Relaxed structures: Ni23B6

In Ni23B6, one Ni atom in 23 (next to 4 Ni) was replaced by Pd or Pt. All runs used one cell of 29 atoms, in which the atoms and the lattice relaxed.

Pd substituting for Ni (next to 4 Ni) in Ni23B6 (Fm-3m), 1 in 23, spin-polarized, relaxed in PBE (VASP):
{"group": "F-43m", "cell": {"a": 10.485}, "sites": [["B", "24f", 0, 0, 0.2728], ["Ni", "4a", 0, 0, 0], ["Ni", "4c", 0.25, 0.25, 0.25], ["Ni", "16e", 0.1134, 0.1134, 0.6134], ["Ni", "16e", 0.1203, 0.1203, 0.3797], ["Ni", "48h", 0.0004, 0.169, 0.169], ["Pd", "4d", 0.25, 0.25, 0.75]]}

Pt substituting for Ni (next to 4 Ni) in Ni23B6 (Fm-3m), 1 in 23, spin-polarized, relaxed in PBE (VASP):
{"group": "F-43m", "cell": {"a": 10.487}, "sites": [["B", "24f", 0, 0, 0.2727], ["Ni", "4a", 0, 0, 0], ["Ni", "4c", 0.25, 0.25, 0.25], ["Ni", "16e", 0.1138, 0.1138, 0.6138], ["Ni", "16e", 0.12, 0.12, 0.38], ["Ni", "48h", 0.0002, 0.1691, 0.1691], ["Pt", "4d", 0.25, 0.25, 0.75]]}
